Computed properties of CuGaZn (P4/nmm)

This crystal was derived from CuGaAl (P4/nmm) by replacing Al by Zn.

Structure relaxed by r2SCAN in a DFT program. Relaxed separately: PBEsol and the machine-learned potential PET-MAD-S 1.6.

Computing times, on virtual CPUs of a shared AMD EPYC server
Method | k-points | One run
r2SCAN | 9×9×6 | 37 s on 1 CPU
PBEsol | 9×9×6 | 24 s on 1 CPU
r2SCAN+SOC | 9×9×6 | 75 s on 1 CPU
HSE06 | 7×7×5 | 76 s on 2 CPUs
PET-MAD-S 1.6 | n/a | under 1 s on 1 CPU
One run is the wall time to compute the 6-atom cell from scratch, at fixed geometry with those k-points, plus any analysis of its bands, orbitals and charges, which differs between methods.

The plasma energy is the unscreened one, from the bands' slopes on the Fermi surface, which was sampled on a fine grid of its own, and not on the k-mesh. It is not the plasmon's energy, which is shifted by transitions between bands. Among metals that have been measured, Drude fits to optical data mostly come within 10% of such values for simple and noble metals. They are up to about 40% lower for transition metals and their compounds, and lower still for strongly correlated ones. The mean over directions is a root mean square. The resistivity is only the part that phonons cause in a perfect, ordered crystal, by the Boltzmann equation with harmonic phonons and no thermal expansion. In tests, half of 74 compounds measured 1.1 to 2 times r2SCAN's value, or 1.2 to 2.1 times PBEsol's, in part from their defects. A quarter measured more, carbides often several times as much, and a few about a third less than was computed. The mean over directions is the inverse of the mean conductivity, and is near a polycrystal's value.

The crystal is tetragonal, P4/nmm (No. 129, origin choice 1), with a = 4.013 Å, c = 5.787 Å. Its sites are Zn 2b (0, 0, 1/2); Cu 2c (1/2, 0, 0.247); Ga 2a (0, 0, 0).

Method | Formation energy (eV/atom) | Volume per atom (Å³) | Resistivity from phonons at 300 K (mean over directions), in μΩ cm | Drude plasma energy (mean over directions), in eV
r2SCAN | −0.013 | 15.53 | 6.47 | 8.75
PBEsol | −0.008 | 15.37 | 6.11 | 8.67
PET-MAD-S 1.6 | 0.006 | 15.76 | n/a | n/a

It has no band gap in r2SCAN. It has none in HSE06 either.

At 0 K, r2SCAN finds no imaginary vibration in a supercell of 108 atoms.